Tetragonal NaAg2AsS4 from first principles

NaAg2AsS4 was derived from NaAg2SbS4 (I-42m; itself made from KAg2SbS4 by substitution) by replacing Sb by As.

VASP relaxed the cell in LDA, with PBE PAW potentials (Na_pv, S, As, Ag), a 450 eV cutoff, Gaussian smearing of 0.02 eV. A copy was also relaxed with the machine-learned potential SevenNet-l3i5.

Computing times, on virtual CPUs of a shared server
Method | k-points | One run
LDA (VASP) | 6×6×6 | 2 min on 1 CPU
SevenNet-l3i5 | n/a | 1 s on 1 CPU
One run is the wall time to compute the 8-atom cell from scratch, at fixed geometry with those k-points, plus any analysis of its bands, orbitals and charges, which differs between methods.

The formation energy's elemental references include the S8 molecule.

data_NaAg2AsS4
_symmetry_space_group_name_H-M 'I-42m'
_symmetry_Int_Tables_number 121
_cell_length_a 6.029
_cell_length_b 6.029
_cell_length_c 9.718
_cell_angle_alpha 90
_cell_angle_beta 90
_cell_angle_gamma 90
loop_
_atom_site_label
_atom_site_fract_x
_atom_site_fract_y
_atom_site_fract_z
Na1 0 0 0
S1 0.2883 0.2883 0.128
Ag1 0 0.5 0.25
As1 0 0 0.5

Na has 4 S at 2.75 Å; Ag has 4 S at 2.46 Å; As has 4 S at 2.19 Å.

Band gap (eV): LDA gives 0.76
Formation energy (eV/atom): LDA gives −0.372, SevenNet-l3i5 gives −0.323
Volume per atom (Å³): LDA gives 22.08, SevenNet-l3i5 gives 24.15
Bulk modulus (GPa): SevenNet-l3i5 gives 35
Harmonic-mean electron mass (m_e): LDA gives 0.181
Harmonic-mean hole mass (m_e): LDA gives 0.64

In LDA the gap is indirect; the valence edge is mainly S p and Ag d; the conduction edge is mainly S p and S s. Local-orbital RPBE in the program SIESTA disagrees on the band gap, giving 1.14 eV.

At 0 K, SevenNet-l3i5 finds no imaginary vibration in a supercell of 64 atoms.